Relaxed structures: YCu2O4

In YCu2O4, one Y atom in 4 was replaced by Zr, Gd or Lu. All runs used one cell of 28 atoms, in which the atoms and the lattice relaxed.

YCu2O4 (I41/a), spin-polarized, relaxed in PBEsol:
{"group": "I4_1/a", "origin": 2, "cell": {"a": 5.609, "c": 9.524}, "sites": [["Cu", "8c", 0, 0, 0], ["O", "16f", 0.1466, 0.0416, 0.823], ["Y", "4b", 0, 0.25, 0.625]]}

Zr substituting for Y in YCu2O4 (I41/a), 1 in 4, spin-polarized, relaxed in PBEsol:
{"group": "C2", "cell": {"a": 7.867, "b": 9.506, "c": 7.879, "beta": 90.05}, "sites": [["Cu", "4c", 0.1231, 0.6262, 0.3754], ["Cu", "4c", 0.1239, 0.8741, 0.1278], ["Cu", "4c", 0.1247, 0.1243, 0.8699], ["Cu", "4c", 0.1306, 0.3754, 0.6198], ["O", "4c", 0.0253, 0.6974, 0.1768], ["O", "4c", 0.0341, 0.193, 0.6647], ["O", "4c", 0.0692, 0.9495, 0.7639], ["O", "4c", 0.0698, 0.4465, 0.283], ["O", "4c", 0.1644, 0.8085, 0.4724], ["O", "4c", 0.1778, 0.3011, 0.9685], ["O", "4c", 0.2156, 0.0509, 0.0707], ["O", "4c", 0.2371, 0.553, 0.5686], ["Y", "2a", 0, 0.4998, 0], ["Y", "4c", 0.2467, 0.25, 0.251], ["Zr", "2b", 0, 0.0004, 0.5]]}

Zr substituting for Y in YCu2O4 (I41/a), 1 in 4, spin-polarized, relaxed in r2SCAN:
{"group": "C2", "cell": {"a": 7.848, "b": 9.54, "c": 7.965, "beta": 90.24}, "sites": [["Cu", "4c", 0.1236, 0.8736, 0.1246], ["Cu", "4c", 0.1243, 0.6259, 0.3719], ["Cu", "4c", 0.1246, 0.3761, 0.6298], ["Cu", "4c", 0.1306, 0.1245, 0.8802], ["O", "4c", 0.0287, 0.8013, 0.3241], ["O", "4c", 0.0363, 0.3065, 0.8357], ["O", "4c", 0.0665, 0.5514, 0.7362], ["O", "4c", 0.0692, 0.0535, 0.2181], ["O", "4c", 0.1651, 0.691, 0.0269], ["O", "4c", 0.18, 0.1985, 0.5306], ["O", "4c", 0.2132, 0.4503, 0.4277], ["O", "4c", 0.2356, 0.9475, 0.9307], ["Y", "2b", 0, 0.0001, 0.5], ["Y", "4c", 0.2466, 0.25, 0.2481], ["Zr", "2a", 0, 0.4996, 0]]}

Gd substituting for Y in YCu2O4 (I41/a), 1 in 4, spin-polarized, relaxed in PBEsol:
{"group": "C2", "cell": {"a": 7.95, "b": 9.538, "c": 7.952, "beta": 90.0}, "sites": [["Cu", "4c", 0.1233, 0.375, 0.6262], ["Cu", "4c", 0.1251, 0.1251, 0.8766], ["Cu", "4c", 0.1253, 0.6248, 0.3746], ["Cu", "4c", 0.1256, 0.8751, 0.1243], ["Gd", "2b", 0, 0.9999, 0.5], ["O", "4c", 0.0298, 0.1987, 0.6804], ["O", "4c", 0.032, 0.6982, 0.1774], ["O", "4c", 0.073, 0.9475, 0.7846], ["O", "4c", 0.0735, 0.4482, 0.28], ["O", "4c", 0.1773, 0.3023, 0.9695], ["O", "4c", 0.1805, 0.8009, 0.4688], ["O", "4c", 0.2153, 0.5521, 0.5734], ["O", "4c", 0.2201, 0.0522, 0.0732], ["Y", "2a", 0, 0.5001, 0], ["Y", "4c", 0.2492, 0.75, 0.7507]]}

Gd substituting for Y in YCu2O4 (I41/a), 1 in 4, spin-polarized, relaxed in r2SCAN:
{"group": "C2", "cell": {"a": 7.98, "b": 9.568, "c": 7.994, "beta": 90.04}, "sites": [["Cu", "4c", 0.1231, 0.1251, 0.8738], ["Cu", "4c", 0.1251, 0.3749, 0.6234], ["Cu", "4c", 0.1253, 0.8751, 0.1254], ["Cu", "4c", 0.1256, 0.6249, 0.3758], ["Gd", "2a", 0, 0.5, 0], ["O", "4c", 0.031, 0.301, 0.8195], ["O", "4c", 0.0333, 0.8015, 0.3226], ["O", "4c", 0.0726, 0.5524, 0.7144], ["O", "4c", 0.0733, 0.0517, 0.2192], ["O", "4c", 0.1777, 0.1979, 0.5313], ["O", "4c", 0.1809, 0.6992, 0.0321], ["O", "4c", 0.2138, 0.9482, 0.9267], ["O", "4c", 0.2189, 0.4481, 0.4269], ["Y", "2b", 0, 0.9999, 0.5], ["Y", "4c", 0.2492, 0.75, 0.7493]]}

Lu substituting for Y in YCu2O4 (I41/a), 1 in 4, spin-polarized, relaxed in PBEsol:
{"group": "C2", "cell": {"a": 7.909, "b": 9.509, "c": 7.911, "beta": 90.0}, "sites": [["Cu", "4c", 0.1244, 0.875, 0.1261], ["Cu", "4c", 0.1248, 0.1249, 0.8734], ["Cu", "4c", 0.125, 0.6251, 0.3753], ["Cu", "4c", 0.1269, 0.375, 0.6237], ["Lu", "2b", 0, 0.0001, 0.5], ["O", "4c", 0.0298, 0.6977, 0.1776], ["O", "4c", 0.0322, 0.1972, 0.6742], ["O", "4c", 0.0714, 0.4477, 0.282], ["O", "4c", 0.0719, 0.9485, 0.7764], ["O", "4c", 0.1742, 0.8033, 0.4694], ["O", "4c", 0.1778, 0.3019, 0.9688], ["O", "4c", 0.2179, 0.0518, 0.072], ["O", "4c", 0.2236, 0.5519, 0.5713], ["Y", "2a", 0, 0.4999, 0], ["Y", "4c", 0.2491, 0.25, 0.251]]}

Lu substituting for Y in YCu2O4 (I41/a), 1 in 4, spin-polarized, relaxed in r2SCAN:
{"group": "C2", "cell": {"a": 7.932, "b": 9.539, "c": 7.952, "beta": 90.06}, "sites": [["Cu", "4c", 0.1244, 0.625, 0.3738], ["Cu", "4c", 0.1248, 0.3752, 0.6268], ["Cu", "4c", 0.125, 0.8749, 0.1246], ["Cu", "4c", 0.1271, 0.1249, 0.8764], ["Lu", "2a", 0, 0.4999, 0], ["O", "4c", 0.0311, 0.802, 0.3223], ["O", "4c", 0.0336, 0.3025, 0.826], ["O", "4c", 0.0709, 0.0521, 0.2172], ["O", "4c", 0.0714, 0.5513, 0.7232], ["O", "4c", 0.1744, 0.6968, 0.0314], ["O", "4c", 0.1783, 0.1982, 0.532], ["O", "4c", 0.2164, 0.4485, 0.428], ["O", "4c", 0.2227, 0.9485, 0.9288], ["Y", "2b", 0, 0.0001, 0.5], ["Y", "4c", 0.2491, 0.25, 0.2489]]}
